Relaxed structures: Co4NiSi10

Shear strain was applied to Co4NiSi10 between [100] and [001]. The strain is the decrease of the right angle between them, in hundredths of a radian. Indices refer to the conventional cell of the ordered crystal (Immm). On the cubic axes of the simpler crystal in which Co and Ni aren't told apart, [001] is of the type <110> and [100] is of the type <110>. Only the atoms relaxed in the strained cells.

Co4NiSi10 (Immm), +1.8% shear strain between [100] and [001], relaxed in PBEsol (VASP):
{"group": "C2/m", "cell": {"a": 19.128, "b": 5.319, "c": 3.762, "beta": 100.31}, "sites": [["Co", "4i", 0.0994, 0, 0.101], ["Co", "4i", 0.1996, 0.5, 0.6999], ["Ni", "2d", 0, 0.5, 0.5], ["Si", "4g", 0, 0.2471, 0], ["Si", "8j", 0.1016, 0.2476, 0.603], ["Si", "8j", 0.2004, 0.2492, 0.2006]]}

Co4NiSi10 (Immm), +3.6% shear strain between [100] and [001], relaxed in PBEsol (VASP):
{"group": "C2/m", "cell": {"a": 19.063, "b": 5.319, "c": 3.762, "beta": 99.31}, "sites": [["Co", "4i", 0.0994, 0, 0.1025], ["Co", "4i", 0.1996, 0.5, 0.7003], ["Ni", "2d", 0, 0.5, 0.5], ["Si", "4g", 0, 0.2471, 0], ["Si", "8j", 0.1016, 0.2476, 0.6043], ["Si", "8j", 0.2004, 0.2492, 0.2009]]}

Co4NiSi10 (Immm), +5.4% shear strain between [100] and [001], relaxed in PBEsol (VASP):
{"group": "C2/m", "cell": {"a": 19.0, "b": 5.319, "c": 3.763, "beta": 98.31}, "sites": [["Co", "4i", 0.0993, 0, 0.1039], ["Co", "4i", 0.1996, 0.5, 0.7005], ["Ni", "2d", 0, 0.5, 0.5], ["Si", "4g", 0, 0.2471, 0], ["Si", "8j", 0.1017, 0.2476, 0.6056], ["Si", "8j", 0.2003, 0.2492, 0.2011]]}
